Relaxed structures: Cs2GeCl6

Films of Cs2GeCl6 with (111) faces were cut to different thicknesses. Each has the bulk's composition, and bare surfaces. The in-plane lattice was held at the bulk's, and all atoms relaxed.

Cs2GeCl6 (Fm-3m), relaxed in LDA (GPAW):
{"group": "Fm-3m", "cell": {"a": 9.84}, "sites": [["Cl", "24e", 0, 0, 0.2335], ["Cs", "8c", 0.25, 0.25, 0.25], ["Ge", "4a", 0, 0, 0]]}

The (111) surface of Cs2GeCl6 (Fm-3m), 5.7 Å film, relaxed in LDA (GPAW):
9
Lattice="6.9577 0 0 -3.4789 6.0256 0 0 0 15.8512" pbc="T T F"
Cs 0 0 6.559
Cl -1.627 3.078 6.603
Cl 1.627 3.078 6.603
Cl 0 5.896 6.603
Ge 0 4.017 7.926
Cl 0 2.138 9.249
Cl -1.627 4.957 9.249
Cl 1.627 4.957 9.249
Cs 3.479 2.009 9.293

The (111) surface of Cs2GeCl6 (Fm-3m), 11.4 Å film, relaxed in LDA (GPAW):
18
Lattice="6.9577 0 0 -3.4789 6.0256 0 0 0 21.5535" pbc="T T F"
Cs 0 0 6.554
Cl -1.631 3.075 6.585
Cl 1.631 3.075 6.585
Cl 0 5.9 6.585
Ge 0 4.017 7.884
Cl 0 2.145 9.234
Cl -1.622 4.953 9.234
Cl 1.622 4.953 9.234
Cs 3.479 2.009 9.361
Cs 0 4.017 12.192
Cl 1.857 1.072 12.319
Cl 5.1 1.072 12.319
Cl 3.479 3.881 12.319
Ge 3.479 2.009 13.67
Cs 0 0 14.999
Cl 3.479 0.125 14.969
Cl 1.848 2.95 14.969
Cl 5.11 2.95 14.969

The (111) surface of Cs2GeCl6 (Fm-3m), 17.1 Å film, relaxed in LDA (GPAW):
27
Lattice="6.9577 0 0 -3.4789 6.0256 0 0 0 27.2558" pbc="T T F"
Cs 0 0 6.539
Cl -1.631 3.075 6.569
Cl 1.631 3.075 6.569
Cl 0 5.9 6.569
Ge 0 4.017 7.869
Cl 0 2.145 9.219
Cl -1.621 4.953 9.219
Cl 1.621 4.953 9.219
Cs 3.479 2.009 9.345
Cs 0 4.017 12.181
Cl 1.854 1.07 12.301
Cl 5.104 1.07 12.301
Cl 3.479 3.885 12.301
Ge 3.479 2.009 13.628
Cl 3.479 0.132 14.955
Cl 1.854 2.947 14.955
Cl 5.104 2.947 14.955
Cs 0 0 15.075
Cs 3.479 2.009 17.911
Cl 0 1.872 18.036
Cl -1.858 5.089 18.036
Cl 1.858 5.089 18.036
Ge 0 0 19.387
Cl 1.631 0.942 20.687
Cl 5.327 0.942 20.687
Cs 0 4.017 20.717
Cl 3.479 4.142 20.687

The (111) surface of Cs2GeCl6 (Fm-3m), 22.8 Å film, relaxed in LDA (GPAW):
36
Lattice="6.9577 0 0 -3.4789 6.0256 0 0 0 32.9582" pbc="T T F"
Cs 0 0 6.529
Cl -1.631 3.075 6.561
Cl 1.631 3.075 6.561
Cl 0 5.9 6.561
Ge 0 4.017 7.86
Cl 0 2.145 9.211
Cl -1.621 4.953 9.211
Cl 1.621 4.953 9.211
Cs 3.479 2.009 9.335
Cs 0 4.017 12.172
Cl 1.854 1.07 12.289
Cl 5.104 1.07 12.289
Cl 3.479 3.885 12.289
Ge 3.479 2.009 13.615
Cl 3.479 0.132 14.943
Cl 1.854 2.947 14.943
Cl 5.104 2.947 14.943
Cs 0 0 15.061
Cs 3.479 2.009 17.897
Cl 0 1.876 18.016
Cl -1.854 5.087 18.016
Cl 1.854 5.087 18.016
Ge 0 0 19.343
Cl 1.625 0.938 20.669
Cl 5.332 0.938 20.669
Cl 3.479 4.149 20.669
Cs 0 4.017 20.787
Cs 0 0 23.623
Cl -1.621 3.081 23.747
Cl 1.621 3.081 23.747
Cl 0 5.889 23.747
Ge 0 4.017 25.098
Cs 3.479 2.009 26.429
Cl 0 2.134 26.398
Cl -1.631 4.959 26.398
Cl 1.631 4.959 26.398
